Relaxed structures: Ni3Si

The amount of Au in Ni3Si was varied, by putting it in place of one Si atom in cells of 36 and 16 atoms. In each cell the atoms and the lattice relaxed.

Ni3Si (Pm-3m), relaxed in PBEsol:
{"group": "Pm-3m", "cell": {"a": 3.461}, "sites": [["Ni", "3c", 0, 0.5, 0.5], ["Si", "1a", 0, 0, 0]]}

Au substituting for Si in Ni3Si (Pm-3m), 11.1% Au, relaxed in PBEsol:
{"group": "R-3", "cell": {"a": 8.536, "c": 18.093}, "sites": [["Au", "3a", 0, 0, 0], ["Ni", "9e", 0, 0.5, 0], ["Ni", "18f", 0.0011, 0.8276, 0.885], ["Ni", "18f", 0.0032, 0.8361, 0.2231], ["Ni", "18f", 0.0047, 0.1681, 0.4449], ["Ni", "18f", 0.0105, 0.5056, 0.3328], ["Si", "6c", 0, 0, 0.3339], ["Si", "18f", 0.0003, 0.6691, 0.1105]]}

Au substituting for Si in Ni3Si (Pm-3m), 11.1% Au, relaxed in r2SCAN:
{"group": "R-3", "cell": {"a": 8.549, "c": 18.118}, "sites": [["Au", "3a", 0, 0, 0], ["Ni", "9e", 0, 0.5, 0], ["Ni", "18f", 0.0011, 0.827, 0.8847], ["Ni", "18f", 0.0033, 0.8363, 0.2232], ["Ni", "18f", 0.0053, 0.1683, 0.445], ["Ni", "18f", 0.0112, 0.506, 0.3327], ["Si", "6c", 0, 0, 0.334], ["Si", "18f", 0.0003, 0.6694, 0.1104]]}

Au substituting for Si in Ni3Si (Pm-3m), 25% Au, spin-polarized, relaxed in PBEsol:
{"group": "Im-3m", "cell": {"a": 7.022}, "sites": [["Au", "2a", 0, 0, 0], ["Ni", "24h", 0, 0.2563, 0.2563], ["Si", "6b", 0, 0, 0.5]]}

Au substituting for Si in Ni3Si (Pm-3m), 25% Au, spin-polarized, relaxed in r2SCAN (doubtful):
{"group": "Im-3m", "cell": {"a": 7.041}, "sites": [["Au", "2a", 0, 0, 0], ["Ni", "24h", 0, 0.2568, 0.2568], ["Si", "6b", 0, 0, 0.5]]}
